Crystal record: CsMnNiF6 (Imma)

The starting structure is that of CsMgFeF6 (Imma), with Fe replaced by Mn, and Mg replaced by Ni.

Method
VASP relaxed the atoms and the lattice in PBE+U, with PBE PAW potentials (F, Mn_pv, Ni_pv, Cs_sv), a 520 eV cutoff, Gaussian smearing of 0.05 eV, U = 3.9 eV on Mn d, U = 6.2 eV on Ni d and 4×4×4 k-points along the computed cell's own vectors. r2SCAN was run once at that geometry, with no U, from the same starting spins. The spins are collinear and spin–orbit coupling is left out, so no moment has an orbital part. An atom's moment is the part within a sphere round it, so the atoms' moments needn't add up to the cell's. In a test, such moments on V to Ni lay typically 0.2 to 0.4 μB from measured ordered moments. In a test, a search of spin orders like the one below ended with antiparallel spins for three in four known antiferromagnets, and with parallel ones for seven in eight ferromagnets.

Computing times, on virtual CPUs of a shared server
Method | k-points | Work | Runs | Total CPU time
PBE+U (VASP) | 4×4×4 | 1 cell of 18 atoms, relaxed | 12 | 9.1 h
r2SCAN (VASP) | 4×4×4 | 1 cell of 18 atoms, fixed geometry | 1 | 95 min
A total includes any relaxation, mostly from another method's geometry, and further runs for band edges, spin states, other properties or references, whose cells and meshes can differ.

The PBE+U formation energy is against the pure elements, each relaxed by the same method but with no U on Mn or Ni. It includes the fitted corrections of Wang et al. (2021) that the Materials Project uses: −0.462 eV for each F, −1.668 eV for each Mn and −2.541 eV for each Ni. In a test on known compounds, such values lay typically 0.05 eV per atom from measured enthalpies, and over 0.18 in one case of ten. It doesn't show whether the crystal is stable against other compounds.

Structure
The crystal is orthorhombic (Imma). Its 18-atom cell in JSON:
{"lattice_angstrom": [[-3.6318, 3.8732, 5.1578], [3.6318, -3.8732, 5.1578], [3.6318, 3.8732, -5.1578]], "species": ["F", "F", "F", "F", "F", "F", "F", "F", "F", "F", "F", "F", "Mn", "Mn", "Ni", "Ni", "Cs", "Cs"], "fractional": [[0.827, 0.077, 0.75], [0.4253, 0.6753, 0.75], [0.8221, 0.6908, 0.7544], [0.4363, 0.0677, 0.7456], [0.8221, 0.0677, 0.1313], [0.4363, 0.6908, 0.3687], [0.173, 0.923, 0.25], [0.5747, 0.3247, 0.25], [0.1779, 0.3092, 0.2456], [0.5637, 0.9323, 0.2544], [0.1779, 0.9323, 0.8687], [0.5637, 0.3092, 0.6313], [0.5, 0.0, 0.5], [0.0, 0.0, 0.0], [0.5, 0.0, 0.0], [0.5, 0.5, 0.5], [0.8702, 0.6202, 0.25], [0.1298, 0.3798, 0.75]]}

Spin moments in μB, in the same order of atoms:
PBE+U: 0.00 0.04 0.02 0.01 0.02 0.01 0.00 0.04 0.02 0.01 0.02 0.01 3.84 −3.79 1.84 1.84 0.00 0.00
r2SCAN: 0.00 0.07 0.02 0.03 0.02 0.03 0.00 0.07 0.02 0.03 0.02 0.03 3.78 −3.71 1.76 1.76 0.00 0.00

Results
Net spin moment of the 18-atom cell: PBE+U gives 4.00 μB, r2SCAN gives 4.01 μB
Formation energy: PBE+U gives −2.760 eV/atom
Volume: PBE+U gives 16.12 Å³ per atom

In PBE+U the state given has antiparallel spins that don't cancel, and a gap at the computed k-points. Its spins started with sizes of 5 μB on Mn and 1 μB on Ni. The crystal was first relaxed from a start with parallel spins, and two other patterns of signs were then tried at that geometry. The lower lay 4 meV per atom of Mn or Ni below the first state, so it was relaxed in its turn and is the one given. The first had parallel spins, with a net moment of 12.00 μB for this cell. So small a difference leaves the true order open. The relaxation kept the symmetry of the atoms and their starting spins. Any distortions of under 0.02 Å were then averaged out.